Monoclinic La4GeSb from first principles

The starting structure is a calculated one from the Alexandria database (agm005928843).

Structure relaxed by r2SCAN in our DFT code. Also run on that structure: the hybrid HSE06 (our DFT code). Relaxed separately: PBEsol (our DFT code) and the machine-learned potential SevenNet-l3i5.

Computing times, on virtual CPUs of a shared AMD EPYC server
Method | k-points | One run
r2SCAN (our DFT code) | 5×5×4 | 2.6 min on 1 CPU
r2SCAN (VASP) | 5×5×4 | not given
PBEsol (our DFT code) | 5×5×4 | 93 s on 1 CPU
r2SCAN+SOC (our DFT code) | 5×5×4 | 2.1 min on 8 CPUs
MS-B86bl (VASP) | 5×5×4 | not given
HSE06 (our DFT code) | 5×5×4 | 1.8 min on 8 CPUs
HSEsol (our DFT code) | 5×5×4 | 1.8 min on 8 CPUs
SevenNet-l3i5 | n/a | under 1 s on 1 CPU
One run is the wall time to compute the 12-atom cell from scratch, at fixed geometry with those k-points, plus any analysis of its bands, orbitals and charges, which differs between methods.

HSE06 tends to make a metal's bands too wide and its moments too large, so a GGA is often nearer to measurement. The density of states is a broadened average over interpolated bands, and can be 20% or more from the value at the Fermi level itself.

data_La4GeSb
_symmetry_space_group_name_H-M 'P21/m'
_symmetry_Int_Tables_number 11
_cell_length_a 6.94
_cell_length_b 6.618
_cell_length_c 9.068
_cell_angle_alpha 90
_cell_angle_beta 108.9
_cell_angle_gamma 90
loop_
_atom_site_label
_atom_site_fract_x
_atom_site_fract_y
_atom_site_fract_z
Ge1 0.2057 0.25 0.4174
Sb1 0.2768 0.25 0.9509
La1 0.076 0.75 0.3904
La2 0.8857 0.25 0.0932
La3 0.5004 0.003 0.7126

Method | Formation energy (eV/atom) | Volume per atom (Å³) | Bulk modulus (GPa) | Density of states within 0.4 eV of E_F (states/eV per atom)
r2SCAN | −0.849 | 32.84 | n/a | 1.06
HSE06 | n/a | n/a | n/a | 0.87
PBEsol | −0.727 | 30.66 | n/a | 1.18
SevenNet-l3i5 | −0.771 | 32.44 | 43 | n/a

It has no band gap in r2SCAN, and the states at the Fermi level are mainly La d. It has none in HSE06 or HSEsol either.

At 0 K, PBEsol finds a vibration that is very soft or unstable.